Relaxed structures: InGaPSb

Biaxial strain was applied to InGaPSb in the (010) plane. Positive strain is tensile. Indices refer to the conventional cell of the ordered crystal (Pmm2). The atoms and the rest of the lattice relaxed, so that the only stress is the imposed one.

InGaPSb (Pmm2), -1.6% biaxial strain in the (010) plane, relaxed in PBEsol (VASP):
{"group": "Pmm2", "cell": {"a": 4.119, "b": 4.3, "c": 5.933}, "sites": [["Ga", "1d", 0.5, 0.5, 0.4775], ["In", "1a", 0, 0, 0.0308], ["P", "1b", 0, 0.5, 0.2652], ["Sb", "1c", 0.5, 0, 0.7265]]}

InGaPSb (Pmm2), -0.8% biaxial strain in the (010) plane, relaxed in PBEsol (VASP):
{"group": "Pmm2", "cell": {"a": 4.152, "b": 4.276, "c": 5.981}, "sites": [["Ga", "1d", 0.5, 0.5, 0.4767], ["In", "1a", 0, 0, 0.0292], ["P", "1b", 0, 0.5, 0.2661], ["Sb", "1c", 0.5, 0, 0.7279]]}

InGaPSb (Pmm2), +0.8% biaxial strain in the (010) plane, relaxed in PBEsol (VASP):
{"group": "Pmm2", "cell": {"a": 4.219, "b": 4.233, "c": 6.078}, "sites": [["Ga", "1d", 0.5, 0.5, 0.4756], ["In", "1a", 0, 0, 0.0264], ["P", "1b", 0, 0.5, 0.2676], ["Sb", "1c", 0.5, 0, 0.7304]]}

InGaPSb (Pmm2), +1.6% biaxial strain in the (010) plane, relaxed in PBEsol (VASP):
{"group": "Pmm2", "cell": {"a": 4.214, "b": 4.253, "c": 6.126}, "sites": [["Ga", "1d", 0.5, 0.5, 0.5249], ["In", "1a", 0, 0, 0.9748], ["P", "1c", 0.5, 0, 0.7319], ["Sb", "1b", 0, 0.5, 0.2684]]}

InGaPSb (Pmm2), +1.6% biaxial strain in the (010) plane, other dimensions held, relaxed in PBEsol (VASP):
{"group": "Pmm2", "cell": {"a": 4.253, "b": 4.253, "c": 6.126}, "sites": [["Ga", "1d", 0.5, 0.5, 0.4758], ["In", "1a", 0, 0, 0.026], ["P", "1b", 0, 0.5, 0.2674], ["Sb", "1c", 0.5, 0, 0.7309]]}
